Relaxed structures: SnGeTe2

One point defect at a time was put into SnGeTe2: Ge-on-Sn antisite (site 2 of 2); Te vacancy (site 4 of 4). The perfect cell has 32 atoms. Its lattice was held, and the atoms relaxed.

SnGeTe2 (Pm), relaxed in PBEsol:
{"group": "Pm", "cell": {"a": 4.404, "b": 4.29, "c": 12.225, "beta": 90.36}, "sites": [["Ge", "1a", 0.9778, 0, 0.9935], ["Ge", "1b", 0.4813, 0.5, 0.7513], ["Sn", "1a", 0.0197, 0, 0.4979], ["Sn", "1b", 0.5164, 0.5, 0.2467], ["Te", "1a", 0.0332, 0, 0.2329], ["Te", "1a", 0.0531, 0, 0.75], ["Te", "1b", 0.5379, 0.5, 0.5], ["Te", "1b", 0.5487, 0.5, 0.9856]]}

A neutral Ge-on-Sn antisite (site 2 of 2) in SnGeTe2 (Pm), 32-atom cell, relaxed in PBEsol:
32
Lattice="-8.8034 0 -0.2745 -4.4017 -8.5795 -0.1372 3.9435 0 12.3539" pbc="T T T"
Te -8.773 -4.299 2.556
Sn -11.066 -6.438 2.686
Te -4.371 -4.28 2.694
Te -4.372 0 2.668
Sn -6.633 -6.44 2.819
Sn -6.664 -2.142 2.824
Te 0.023 0 2.883
Sn -2.231 -2.14 2.956
Sn -8.951 -4.336 5.835
Te -6.558 -6.499 5.895
Te -6.72 -2.101 5.886
Te -2.318 -6.479 6.024
Sn -4.55 -4.244 5.972
Te -2.156 -2.081 6.032
Sn -4.55 0 5.98
Ge -0.171 0 6.198
Ge -7.009 -6.446 8.978
Te -4.501 -4.273 9.015
Te -4.502 0 9.023
Ge -2.624 -6.428 9.092
Ge -2.607 -2.133 9.115
Te -0.108 0 9.056
Te -0.099 -4.307 9.152
Ge 1.778 -2.152 9.23
Te -6.849 -6.435 11.829
Te -2.45 -6.438 11.96
Ge -4.963 -4.288 12.017
Te -2.447 -2.144 11.967
Te 1.951 -2.141 12.097
Ge -0.562 -4.292 12.154
Ge -0.559 0 12.158
Ge 3.841 0 12.33

A neutral Ge-on-Sn antisite (site 2 of 2) in SnGeTe2 (Pm), 32-atom cell, relaxed in r2SCAN:
32
Lattice="-9.1039 0 -0.0583 -4.5519 -8.6586 -0.0292 3.7689 0 12.5457" pbc="T T T"
Ge -9.29 -4.326 -0.046
Ge -4.738 -4.333 -0.017
Ge -4.73 0 -0.005
Ge -0.188 0 0.017
Te -9.147 -4.339 2.784
Te -4.595 -4.32 2.814
Te -4.591 0 2.803
Te -0.055 0 2.847
Sn -6.995 -6.507 3.086
Sn -2.488 -6.494 3.125
Sn -7.04 -2.165 3.096
Sn -2.443 -2.152 3.115
Te -6.872 -6.565 6.115
Te -2.46 -6.517 6.137
Te -7.012 -2.141 6.108
Te -2.32 -2.093 6.144
Sn -9.427 -4.353 6.262
Sn -4.875 -4.305 6.291
Sn -4.89 0 6.295
Ge -0.384 0 6.417
Te -0.258 0 9.223
Te -4.792 -4.319 9.29
Te -0.24 -4.34 9.319
Te -4.787 0 9.293
Ge -7.503 -6.501 9.448
Ge -2.969 -6.488 9.439
Ge -2.951 -2.158 9.477
Ge 1.582 -2.17 9.468
Te -7.354 -6.493 12.251
Te -2.813 -6.5 12.259
Te -2.802 -2.166 12.28
Te 1.739 -2.159 12.288

A neutral Te vacancy (site 4 of 4) in SnGeTe2 (Pm), 32-atom cell, relaxed in PBEsol:
31
Lattice="-8.8034 0 -0.2745 -4.4017 -8.5795 -0.1372 3.9435 0 12.3539" pbc="T T T"
Te -10.704 -6.435 -0.3
Te -6.304 -2.079 -0.192
Te -1.902 -2.211 -0.055
Sn -10.937 -6.435 2.702
Te -8.675 -8.521 2.82
Te -8.675 -4.348 2.82
Sn -6.556 -2.008 2.823
Te -4.366 -8.504 2.91
Te -4.366 -4.365 2.91
Sn -2.154 -2.282 2.96
Sn -8.95 -4.284 5.799
Sn -4.608 -8.571 5.899
Sn -4.608 -4.298 5.899
Sn -4.548 -0.005 5.936
Te -6.753 -2.137 6.118
Te -6.768 -6.435 6.166
Te -2.355 -6.435 6.291
Te -2.351 -2.153 6.255
Ge -7.082 -6.435 8.996
Ge -2.885 -6.435 9.082
Ge -2.674 -2.158 9.135
Te -4.639 -4.286 9.189
Te -4.56 -0.04 9.229
Ge 1.728 -2.132 9.273
Te -0.238 -0.004 9.326
Te -0.158 -4.25 9.367
Sn -2.374 -6.435 11.865
Ge -4.79 -8.442 12.067
Ge -4.79 -4.428 12.067
Ge -0.594 -4.241 12.179
Ge 3.807 -0.049 12.316

A neutral Te vacancy (site 4 of 4) in SnGeTe2 (Pm), 32-atom cell, relaxed in r2SCAN:
31
Lattice="-9.1039 0 -0.0583 -4.5519 -8.6586 -0.0292 3.7689 0 12.5457" pbc="T T T"
Te -10.91 -6.494 -0.016
Te -1.804 -2.236 0.022
Te -6.356 -2.094 -0.007
Sn -11.2 -6.494 2.945
Sn -2.107 -2.269 2.982
Sn -6.659 -2.061 2.953
Te -4.401 -8.595 3.101
Te -4.401 -4.393 3.101
Te -9.014 -8.632 3.217
Te -9.014 -4.356 3.217
Sn -4.832 -8.65 6.029
Sn -4.832 -4.338 6.029
Sn -9.378 -4.32 6.141
Sn -4.826 -0.01 6.17
Te -7.366 -6.494 6.594
Te -7.354 -2.157 6.56
Te -2.802 -2.173 6.589
Te -2.809 -6.494 6.696
Ge -7.763 -6.494 9.373
Ge -3.471 -6.494 9.41
Ge -3.19 -2.202 9.399
Ge 1.362 -2.128 9.428
Te -5.16 -8.653 9.56
Te -5.16 -4.335 9.56
Te -0.478 -4.264 9.632
Te -5.03 -0.065 9.603
Sn -2.665 -6.494 12.112
Ge -5.184 -8.494 12.376
Ge -5.184 -4.494 12.376
Ge -0.879 -4.288 12.408
Ge 3.673 -0.041 12.437
